Relaxed structures: Pb2GeSn

In Pb2GeSn, every Pb atom was replaced by Nb or Mo. Each began in the structure of Pb2GeSn, and the atoms and the lattice relaxed within its symmetry.

Pb2GeSn (R-3m), relaxed in PBEsol (our DFT code):
{"group": "R-3m", "cell": {"a": 4.605, "c": 45.522}, "sites": [["Ge", "6c", 0, 0, 0.027], ["Pb", "6c", 0, 0, 0.2875], ["Pb", "6c", 0, 0, 0.4673], ["Sn", "6c", 0, 0, 0.2234]]}

Pb2GeSn (R-3m), relaxed in vdW-DF-C09 (SIESTA):
{"group": "R-3m", "cell": {"a": 4.64, "c": 45.9}, "sites": [["Ge", "6c", 0, 0, 0.0271], ["Pb", "6c", 0, 0, 0.2874], ["Pb", "6c", 0, 0, 0.4674], ["Sn", "6c", 0, 0, 0.2234]]}

Mo2GeSn (R-3m), unstable to distortion according to a learned potential, relaxed in r2SCAN (our DFT code):
{"group": "R-3m", "cell": {"a": 4.28, "c": 33.31}, "sites": [["Ge", "6c", 0, 0, 0.0397], ["Mo", "6c", 0, 0, 0.3211], ["Mo", "6c", 0, 0, 0.4691], ["Sn", "6c", 0, 0, 0.234]]}

Mo2GeSn (R-3m), unstable to distortion according to a learned potential, relaxed in HISS (our DFT code):
{"group": "R-3m", "cell": {"a": 4.221, "c": 33.61}, "sites": [["Ge", "6c", 0, 0, 0.039], ["Mo", "6c", 0, 0, 0.3209], ["Mo", "6c", 0, 0, 0.4705], ["Sn", "6c", 0, 0, 0.2358]]}

Mo2GeSn (R-3m), unstable to distortion according to a learned potential, relaxed in HSE06 (our DFT code):
{"group": "R-3m", "cell": {"a": 4.231, "c": 33.64}, "sites": [["Ge", "6c", 0, 0, 0.0398], ["Mo", "6c", 0, 0, 0.3213], ["Mo", "6c", 0, 0, 0.4702], ["Sn", "6c", 0, 0, 0.2358]]}

Mo2GeSn (R-3m), unstable to distortion according to a learned potential, relaxed in rev-vdW-DF2 (CP2K):
{"group": "R-3m", "cell": {"a": 4.326, "c": 33.51}, "sites": [["Ge", "6c", 0, 0, 0.0404], ["Mo", "6c", 0, 0, 0.3219], ["Mo", "6c", 0, 0, 0.4687], ["Sn", "6c", 0, 0, 0.2335]]}

Nb2GeSn (R-3m), held on the lattice of Pb2GeSn, relaxed in PBEsol (our DFT code):
{"group": "R-3m", "cell": {"a": 4.605, "c": 45.522}, "sites": [["Ge", "6c", 0, 0, 0.0274], ["Nb", "6c", 0, 0, 0.3334], ["Nb", "6c", 0, 0, 0.4739], ["Sn", "6c", 0, 0, 0.1821]]}

Nb2GeSn (R-3m), held on the lattice of Pb2GeSn, relaxed in r2SCAN (our DFT code):
{"group": "R-3m", "cell": {"a": 4.628, "c": 45.701}, "sites": [["Ge", "6c", 0, 0, 0.027], ["Nb", "6c", 0, 0, 0.337], ["Nb", "6c", 0, 0, 0.4738], ["Sn", "6c", 0, 0, 0.1849]]}

Nb2GeSn (R-3m), held on the lattice of Pb2GeSn, relaxed in HSE06 (our DFT code):
{"group": "R-3m", "cell": {"a": 4.625, "c": 45.53}, "sites": [["Ge", "6c", 0, 0, 0.0267], ["Nb", "6c", 0, 0, 0.3393], ["Nb", "6c", 0, 0, 0.474], ["Sn", "6c", 0, 0, 0.1801]]}

Nb2GeSn (R-3m), held on the lattice of Pb2GeSn, relaxed in rev-vdW-DF2 (CP2K):
{"group": "R-3m", "cell": {"a": 4.702, "c": 46.241}, "sites": [["Ge", "6c", 0, 0, 0.0278], ["Nb", "6c", 0, 0, 0.3356], ["Nb", "6c", 0, 0, 0.4749], ["Sn", "6c", 0, 0, 0.1951]]}
